Relaxed structures: Ba2CaB2O6

In Ba2CaB2O6, a fraction x of the Ba atoms was replaced by Sr. Every composition used one cell of 11 atoms with 2 of these sites, and the atoms and the lattice relaxed.

Ba2CaB2O6 (C2/m), relaxed in r2SCAN:
{"group": "C2/m", "cell": {"a": 9.678, "b": 5.447, "c": 6.644, "beta": 119.57}, "sites": [["B", "4i", 0.0627, 0.5, 0.7551], ["Ba", "4i", 0.2115, 0, 0.6847], ["Ca", "2a", 0, 0, 0], ["O", "4i", 0.2227, 0.5, 0.8244], ["O", "8j", 0.0178, 0.2805, 0.2734]]}

Ba2CaB2O6 (C2/m), relaxed in PBEsol:
{"group": "C2/m", "cell": {"a": 9.617, "b": 5.409, "c": 6.593, "beta": 119.74}, "sites": [["B", "4i", 0.0609, 0.5, 0.7537], ["Ba", "4i", 0.2107, 0, 0.6857], ["Ca", "2a", 0, 0, 0], ["O", "4i", 0.2231, 0.5, 0.8281], ["O", "8j", 0.0209, 0.2785, 0.2771]]}

Ba2CaB2O6 (C2/m), relaxed in r2SCAN+D4:
{"group": "C2/m", "cell": {"a": 9.657, "b": 5.437, "c": 6.61, "beta": 119.61}, "sites": [["B", "4i", 0.0627, 0.5, 0.7546], ["Ba", "4i", 0.2117, 0, 0.6845], ["Ca", "2a", 0, 0, 0], ["O", "4i", 0.223, 0.5, 0.8238], ["O", "8j", 0.0179, 0.2803, 0.2738]]}

BaSrCaB2O6 (Cm), relaxed in PBEsol:
{"group": "Cm", "cell": {"a": 9.453, "b": 5.335, "c": 6.508, "beta": 119.6}, "sites": [["B", "2a", 0.0552, 0.5, 0.7496], ["B", "2a", 0.4464, 0, 0.2487], ["Ba", "2a", 0.2918, 0.5, 0.3173], ["Ca", "2a", 0.4987, 0.5, 0.0006], ["O", "2a", 0.2193, 0.5, 0.8245], ["O", "2a", 0.2785, 0, 0.1429], ["O", "4b", 0.0312, 0.2747, 0.2952], ["O", "4b", 0.4702, 0.2225, 0.7178], ["Sr", "2a", 0.2074, 0, 0.6904]]}

BaSrCaB2O6 (Cm), relaxed in r2SCAN+D4:
{"group": "Cm", "cell": {"a": 9.489, "b": 5.353, "c": 6.532, "beta": 119.58}, "sites": [["B", "2a", 0.0562, 0.5, 0.7505], ["B", "2a", 0.4453, 0, 0.2475], ["Ba", "2a", 0.2914, 0.5, 0.3181], ["Ca", "2a", 0.4986, 0.5, 0.0008], ["O", "2a", 0.2187, 0.5, 0.8215], ["O", "2a", 0.2788, 0, 0.1444], ["O", "4b", 0.0294, 0.2761, 0.2931], ["O", "4b", 0.4723, 0.2211, 0.7203], ["Sr", "2a", 0.2076, 0, 0.6906]]}

Sr2CaB2O6 (C2/m), relaxed in PBEsol:
{"group": "C2/m", "cell": {"a": 9.232, "b": 5.265, "c": 6.39, "beta": 119.04}, "sites": [["B", "4i", 0.0482, 0.5, 0.7466], ["Ca", "2a", 0, 0, 0], ["O", "4i", 0.2182, 0.5, 0.8511], ["O", "8j", 0.0401, 0.2737, 0.3003], ["Sr", "4i", 0.205, 0, 0.6832]]}

Sr2CaB2O6 (C2/m), relaxed in r2SCAN+D4:
{"group": "C2/m", "cell": {"a": 9.26, "b": 5.275, "c": 6.415, "beta": 119.1}, "sites": [["B", "4i", 0.0486, 0.5, 0.7473], ["Ca", "2a", 0, 0, 0], ["O", "4i", 0.2175, 0.5, 0.8493], ["O", "8j", 0.039, 0.2749, 0.2989], ["Sr", "4i", 0.2049, 0, 0.6832]]}
